Relaxed structures: ZrTaSi2

In ZrTaSi2, every Si atom was replaced by C or Ge. Each began in the structure of ZrTaSi2, and the atoms and the lattice relaxed within its symmetry.

ZrTaC2 (Pmm2), unstable to distortion according to a learned potential, relaxed in PBE (VASP):
{"group": "Pmm2", "cell": {"a": 2.895, "b": 3.151, "c": 5.516}, "sites": [["C", "1c", 0.5, 0, 0.3882], ["C", "1d", 0.5, 0.5, 0.8447], ["Ta", "1b", 0, 0.5, 0.5361], ["Zr", "1a", 0, 0, 0.0279]]}

ZrTaGe2 (Pmm2), held on the lattice of ZrTaSi2, relaxed in PBE (VASP):
{"group": "Pmm2", "cell": {"a": 3.735, "b": 3.812, "c": 4.767}, "sites": [["Ge", "1b", 0, 0.5, 0.5508], ["Ge", "1d", 0.5, 0.5, 0.0507], ["Ta", "1c", 0.5, 0, 0.5507], ["Zr", "1a", 0, 0, 0.0507]]}
